Relaxed structures: Sr5CaO6

In Sr5CaO6, one O atom in 24 (site 2 of 2) was replaced by P or S. All runs used one cell of 48 atoms, in which the atoms and the lattice relaxed.

Sr5CaO6 (C2/m), relaxed in r2SCAN+D3(BJ):
{"group": "C2/m", "cell": {"a": 6.226, "b": 10.784, "c": 6.221, "beta": 109.48}, "sites": [["Ca", "2d", 0, 0.5, 0.5], ["O", "4i", 0.2419, 0.5, 0.2561], ["O", "8j", 0.2436, 0.3383, 0.7455], ["Sr", "2a", 0, 0, 0], ["Sr", "4g", 0, 0.3346, 0], ["Sr", "4h", 0, 0.1668, 0.5]]}

P substituting for O (site 2 of 2) in Sr5CaO6 (C2/m), 1 in 24, spin-polarized, relaxed in HSE06:
48
Lattice="5.2669 5.4619 -5.9558 5.2633 -5.4418 -5.9405 -7.3651 5.4577 -5.9482" pbc="T T T"
Sr 2.155 3.66 -14.861
O 3.085 1.743 -13.418
O -0.031 3.7 -13.403
O 3.142 5.509 -13.392
O -0.02 7.242 -13.408
Sr 4.238 0.056 -11.92
Sr 1.036 1.816 -11.933
Sr 1.034 5.471 -11.924
Sr 7.44 1.697 -11.775
Sr 4.032 3.66 -11.737
O 2.076 0.069 -10.46
O -1.039 9.157 -10.468
O -1.051 1.794 -10.41
O 2.054 3.696 -10.351
O -1.141 5.441 -10.402
O 2.145 7.222 -10.397
O 8.406 -0.016 -10.334
O 5.287 1.742 -10.319
Ca -0.086 0.144 -9.088
Sr 3.359 -1.808 -9.046
Sr -0.092 7.145 -9.039
Ca 6.342 0.019 -8.89
Sr 3.131 1.777 -8.889
Sr -3.168 1.851 -8.883
Sr 0.001 3.638 -8.916
Sr 6.3 3.64 -8.942
Ca -3.161 5.434 -8.876
Ca 3.133 5.511 -8.89
O 4.22 -3.7 -7.472
P 1.019 -1.735 -7.469
O 4.334 0.031 -7.469
O -2.12 3.696 -7.451
O 4.174 3.691 -7.47
O -5.207 5.454 -7.476
O 1.126 5.454 -7.48
O 1.023 1.817 -7.45
Sr -1.027 1.758 -5.981
Sr 5.282 1.837 -5.987
Sr 2.116 3.662 -5.956
Sr 5.27 5.442 -6
Sr 5.231 -1.792 -5.95
Sr -4.182 3.664 -5.923
Sr 2.219 0.125 -5.8
O 0.11 3.691 -4.471
O 3.208 -1.74 -4.371
O -0.064 0.014 -4.41
O 3.226 1.805 -4.412
Sr 1.082 1.825 -2.955

P substituting for O (site 2 of 2) in Sr5CaO6 (C2/m), 1 in 24, spin-polarized, relaxed in PBEsol:
48
Lattice="5.2325 5.4292 -5.9167 5.2298 -5.4077 -5.8993 -7.3175 5.4261 -5.9087" pbc="T T T"
Sr 2.148 3.64 -14.757
O 3.063 1.731 -13.327
O -0.031 3.681 -13.314
O 3.124 5.478 -13.299
O -0.02 7.2 -13.319
Sr 4.212 0.058 -11.839
Sr 1.029 1.81 -11.85
Sr 1.026 5.438 -11.844
Sr 7.39 1.691 -11.702
Sr 4.013 3.637 -11.661
O 2.062 0.069 -10.387
O -1.03 9.106 -10.394
O 8.356 -0.019 -10.263
O 5.254 1.732 -10.25
O -1.048 1.789 -10.341
O 2.039 3.676 -10.281
O -1.14 5.408 -10.334
O 2.13 7.18 -10.323
Sr 3.33 -1.796 -8.983
Ca -0.083 0.146 -9.018
Sr -0.087 7.103 -8.976
Sr -0.004 3.618 -8.857
Sr 6.262 3.618 -8.883
Ca 6.301 0.019 -8.833
Sr -3.148 1.84 -8.827
Sr 3.111 1.767 -8.83
Ca -3.142 5.404 -8.817
Ca 3.112 5.475 -8.83
O 4.19 -3.678 -7.426
P 1.01 -1.721 -7.42
O 4.309 0.034 -7.422
O 1.014 1.814 -7.401
O -2.107 3.675 -7.4
O 4.148 3.671 -7.424
O -5.173 5.422 -7.426
O 1.122 5.417 -7.431
Sr 5.236 5.41 -5.958
Sr 5.191 -1.782 -5.914
Sr -1.02 1.752 -5.94
Sr 5.248 1.827 -5.947
Sr -4.157 3.642 -5.883
Sr 2.106 3.64 -5.916
Sr 2.197 0.127 -5.766
O -0.062 0.014 -4.384
O 3.21 1.795 -4.379
O 0.113 3.672 -4.44
O 3.186 -1.729 -4.341
Sr 1.075 1.816 -2.935

P substituting for O (site 2 of 2) in Sr5CaO6 (C2/m), 1 in 24, spin-polarized, relaxed in r2SCAN:
48
Lattice="5.2718 5.4651 -5.9625 5.271 -5.4464 -5.946 -7.3715 5.4642 -5.9515" pbc="T T T"
Sr 2.162 3.664 -14.87
O 3.092 1.746 -13.429
O -0.03 3.707 -13.415
O 3.146 5.514 -13.404
O -0.02 7.247 -13.421
Sr 4.247 0.056 -11.93
Sr 1.039 1.822 -11.941
Sr 1.035 5.476 -11.933
Sr 7.451 1.698 -11.788
Sr 4.038 3.662 -11.747
O 2.08 0.07 -10.468
O -1.037 9.167 -10.473
O -1.052 1.799 -10.419
O 2.055 3.701 -10.355
O -1.146 5.446 -10.409
O 2.149 7.225 -10.407
O 8.418 -0.021 -10.342
O 5.296 1.74 -10.327
Sr 3.363 -1.81 -9.057
Ca -0.083 0.147 -9.09
Sr 6.309 3.642 -8.951
Sr -0.087 7.153 -9.046
Ca 6.351 0.017 -8.901
Sr 3.136 1.779 -8.899
Sr -3.17 1.853 -8.891
Sr -0.002 3.643 -8.923
Ca -3.163 5.441 -8.883
Ca 3.138 5.512 -8.899
O 4.226 -3.706 -7.481
P 1.021 -1.734 -7.476
O 4.34 0.03 -7.479
O 1.023 1.814 -7.459
O -2.122 3.702 -7.456
O 4.178 3.695 -7.481
O -5.208 5.459 -7.483
O 1.13 5.458 -7.488
Sr 5.235 -1.796 -5.959
Sr -1.028 1.764 -5.984
Sr 5.287 1.837 -5.993
Sr 2.122 3.664 -5.962
Sr 5.276 5.445 -6.006
Sr -4.186 3.668 -5.929
Sr 2.217 0.125 -5.808
O 0.116 3.696 -4.478
O 3.212 -1.741 -4.375
O -0.067 0.017 -4.409
O 3.233 1.803 -4.413
Sr 1.084 1.827 -2.959

P substituting for O (site 2 of 2) in Sr5CaO6 (C2/m), 1 in 24, spin-polarized, relaxed in r2SCAN+D3(BJ):
48
Lattice="5.2489 5.4448 -5.9349 5.2446 -5.4238 -5.9194 -7.3394 5.4398 -5.9276" pbc="T T T"
Sr 2.153 3.648 -14.804
O 3.075 1.737 -13.369
O -0.032 3.692 -13.358
O -0.02 7.217 -13.363
O 3.141 5.491 -13.346
Sr 4.227 0.056 -11.878
Sr 1.03 1.815 -11.888
Sr 1.029 5.453 -11.88
Sr 7.417 1.692 -11.735
Sr 4.02 3.643 -11.696
O 2.066 0.068 -10.419
O -1.053 1.793 -10.376
O -1.147 5.419 -10.367
O 2.137 7.198 -10.358
O -1.033 9.129 -10.427
O 8.38 -0.021 -10.292
O 5.271 1.735 -10.283
O 2.043 3.687 -10.309
Sr 3.343 -1.799 -9.017
Ca -0.086 0.148 -9.046
Sr -0.089 7.121 -9.008
Ca 6.322 0.017 -8.861
Sr -3.157 1.844 -8.855
Sr 3.12 1.773 -8.86
Sr -0.006 3.628 -8.884
Sr 6.28 3.629 -8.911
Ca 3.124 5.49 -8.861
Ca -3.151 5.419 -8.847
O 4.2 -3.689 -7.45
O 4.159 3.683 -7.451
O -5.186 5.436 -7.452
O 1.125 5.435 -7.455
P 1.014 -1.729 -7.443
O 4.319 0.032 -7.448
O 1.016 1.808 -7.426
O -2.114 3.686 -7.423
Sr -1.025 1.76 -5.956
Sr 5.263 1.832 -5.966
Sr 5.253 5.425 -5.977
Sr 5.206 -1.79 -5.934
Sr 2.115 3.648 -5.936
Sr -4.17 3.65 -5.903
Sr 2.207 0.128 -5.784
O 0.117 3.682 -4.458
O 3.195 -1.733 -4.355
O -0.066 0.015 -4.393
O 3.223 1.8 -4.389
Sr 1.079 1.82 -2.947

S substituting for O (site 2 of 2) in Sr5CaO6 (C2/m), 1 in 24, relaxed in HSE06:
48
Lattice="5.2507 5.4488 -5.9294 5.2451 -5.4563 -5.9413 -7.3424 5.4423 -5.9239" pbc="T T T"
Sr 2.137 3.62 -14.825
O 3.092 1.724 -13.378
O -0.032 3.669 -13.368
O 3.164 5.465 -13.369
O -0.025 7.206 -13.367
Sr 4.219 0.018 -11.892
Sr 1.038 1.783 -11.893
Sr 1.035 5.437 -11.889
Sr 7.403 1.689 -11.778
Sr 4.055 3.646 -11.729
O 2.056 0.023 -10.401
O -1.038 1.756 -10.371
O -1.137 5.407 -10.377
O 2.143 7.186 -10.385
O -1.031 9.126 -10.404
O 8.366 -0.027 -10.322
O 5.272 1.737 -10.322
O 2.067 3.67 -10.331
Sr 3.306 -1.839 -9.016
Ca -0.075 0.105 -9.018
Sr -0.065 7.129 -8.999
Ca 6.315 -0.003 -8.88
Sr -3.159 1.827 -8.871
Sr 3.127 1.772 -8.873
Sr 0.003 3.617 -8.892
Sr 6.285 3.624 -8.909
Ca -3.15 5.42 -8.856
Ca 3.137 5.48 -8.869
O 4.191 -3.708 -7.454
S 1.016 -1.766 -7.453
O 4.295 0.006 -7.456
O 1.027 1.809 -7.431
O -2.12 3.681 -7.431
O 4.167 3.674 -7.441
O -5.186 5.437 -7.444
O 1.117 5.428 -7.449
Sr -1.03 1.755 -5.958
Sr 5.26 1.814 -5.962
Sr 5.256 5.43 -5.96
Sr 5.22 -1.805 -5.94
Sr -4.176 3.646 -5.906
Sr 2.107 3.652 -5.934
Sr 2.182 0.112 -5.807
O 3.187 -1.753 -4.385
O -0.076 0.015 -4.376
O 3.213 1.798 -4.389
O 0.091 3.682 -4.446
Sr 1.073 1.822 -2.943

S substituting for O (site 2 of 2) in Sr5CaO6 (C2/m), 1 in 24, relaxed in PBEsol:
48
Lattice="5.2178 5.4139 -5.8921 5.2124 -5.4211 -5.9035 -7.2956 5.4076 -5.8858" pbc="T T T"
Sr 2.128 3.597 -14.728
O 3.076 1.714 -13.292
O -0.031 3.647 -13.284
O 3.148 5.43 -13.281
O -0.025 7.159 -13.284
Sr 4.195 0.017 -11.816
Sr 1.031 1.775 -11.815
Sr 1.029 5.402 -11.811
Sr 7.357 1.681 -11.704
Sr 4.032 3.62 -11.655
O 2.042 0.022 -10.333
O 8.316 -0.029 -10.255
O -1.033 1.747 -10.306
O 5.24 1.726 -10.257
O 2.051 3.648 -10.261
O -1.134 5.37 -10.313
O 2.13 7.141 -10.315
O -1.022 9.068 -10.334
Sr 3.284 -1.826 -8.959
Ca -0.072 0.104 -8.959
Sr 6.247 3.601 -8.853
Sr -0.063 7.084 -8.941
Ca 6.277 -0.004 -8.825
Sr -3.138 1.814 -8.815
Sr 3.107 1.762 -8.818
Sr -0.001 3.594 -8.835
Ca -3.13 5.387 -8.801
Ca 3.116 5.444 -8.813
O 4.161 -3.684 -7.41
S 1.009 -1.752 -7.408
O 4.266 0.005 -7.41
O 1.02 1.795 -7.386
O -2.108 3.659 -7.383
O 4.142 3.652 -7.397
O -5.152 5.402 -7.396
O 1.111 5.395 -7.401
Sr 5.185 -1.796 -5.906
Sr -1.022 1.747 -5.919
Sr 5.226 1.803 -5.924
Sr -4.15 3.621 -5.868
Sr 2.098 3.627 -5.896
Sr 5.223 5.396 -5.921
Sr 2.168 0.111 -5.772
O 3.166 -1.741 -4.358
O -0.074 0.014 -4.351
O 3.197 1.788 -4.357
O 0.095 3.66 -4.419
Sr 1.067 1.81 -2.926

S substituting for O (site 2 of 2) in Sr5CaO6 (C2/m), 1 in 24, relaxed in r2SCAN:
48
Lattice="5.2559 5.4538 -5.935 5.2504 -5.461 -5.9465 -7.3491 5.4475 -5.9289" pbc="T T T"
Sr 2.142 3.624 -14.836
O 3.097 1.725 -13.39
O -0.032 3.675 -13.381
O 3.171 5.471 -13.381
O -0.026 7.211 -13.38
Sr 4.225 0.018 -11.902
Sr 1.038 1.788 -11.902
Sr 1.036 5.442 -11.898
Sr 7.412 1.691 -11.788
Sr 4.059 3.647 -11.739
O 2.056 0.023 -10.408
O -1.04 1.759 -10.381
O -1.143 5.409 -10.386
O 2.146 7.191 -10.392
O -1.03 9.136 -10.411
O 8.375 -0.029 -10.328
O 5.279 1.737 -10.33
O 2.066 3.676 -10.336
Sr 3.31 -1.84 -9.025
Ca -0.074 0.106 -9.025
Sr -0.065 7.135 -9.008
Ca 6.322 -0.004 -8.888
Sr -3.161 1.828 -8.879
Sr 3.13 1.775 -8.882
Sr -0.001 3.62 -8.899
Sr 6.292 3.628 -8.917
Ca -3.152 5.426 -8.865
Ca 3.139 5.484 -8.877
O 4.193 -3.712 -7.463
S 1.016 -1.765 -7.461
O 4.3 0.006 -7.466
O 4.171 3.679 -7.451
O -5.188 5.442 -7.452
O 1.12 5.433 -7.456
O 1.027 1.808 -7.44
O -2.123 3.687 -7.437
Sr -1.03 1.76 -5.962
Sr 5.264 1.817 -5.967
Sr 5.262 5.435 -5.965
Sr 5.223 -1.809 -5.948
Sr -4.181 3.648 -5.912
Sr 2.113 3.654 -5.939
Sr 2.184 0.113 -5.813
O 0.096 3.687 -4.451
O 3.19 -1.753 -4.388
O -0.077 0.015 -4.379
O 3.221 1.8 -4.389
Sr 1.075 1.823 -2.947

S substituting for O (site 2 of 2) in Sr5CaO6 (C2/m), 1 in 24, relaxed in r2SCAN+D3(BJ):
48
Lattice="5.2341 5.4309 -5.9104 5.2288 -5.4379 -5.9215 -7.3183 5.4248 -5.9039" pbc="T T T"
Sr 2.136 3.61 -14.771
O 3.086 1.719 -13.333
O -0.032 3.66 -13.326
O 3.161 5.448 -13.325
O -0.025 7.181 -13.325
Sr 4.209 0.018 -11.852
Sr 1.033 1.783 -11.852
Sr 1.031 5.419 -11.847
Sr 7.382 1.685 -11.738
Sr 4.042 3.63 -11.69
O 2.047 0.023 -10.363
O -1.024 9.098 -10.365
O 8.342 -0.031 -10.283
O 5.257 1.729 -10.287
O -1.038 1.754 -10.339
O 2.056 3.663 -10.29
O -1.142 5.385 -10.344
O 2.137 7.161 -10.347
Sr 3.296 -1.831 -8.989
Ca -0.073 0.107 -8.985
Sr -0.065 7.105 -8.971
Ca 6.297 -0.004 -8.852
Sr -0.003 3.606 -8.862
Sr 6.266 3.613 -8.881
Sr -3.148 1.821 -8.842
Sr 3.117 1.769 -8.846
Ca -3.139 5.405 -8.829
Ca 3.125 5.46 -8.841
O 4.174 -3.697 -7.433
S 1.012 -1.758 -7.43
O 4.281 0.005 -7.436
O 1.022 1.798 -7.41
O -2.114 3.672 -7.405
O 4.153 3.665 -7.422
O -5.166 5.419 -7.421
O 1.116 5.411 -7.425
Sr 5.199 -1.804 -5.925
Sr -1.025 1.755 -5.936
Sr 5.242 1.81 -5.942
Sr -4.163 3.632 -5.887
Sr 2.106 3.637 -5.915
Sr 5.24 5.413 -5.94
Sr 2.175 0.114 -5.789
O 3.176 -1.746 -4.371
O -0.077 0.016 -4.361
O 3.21 1.793 -4.368
O 0.098 3.672 -4.434
Sr 1.071 1.816 -2.935
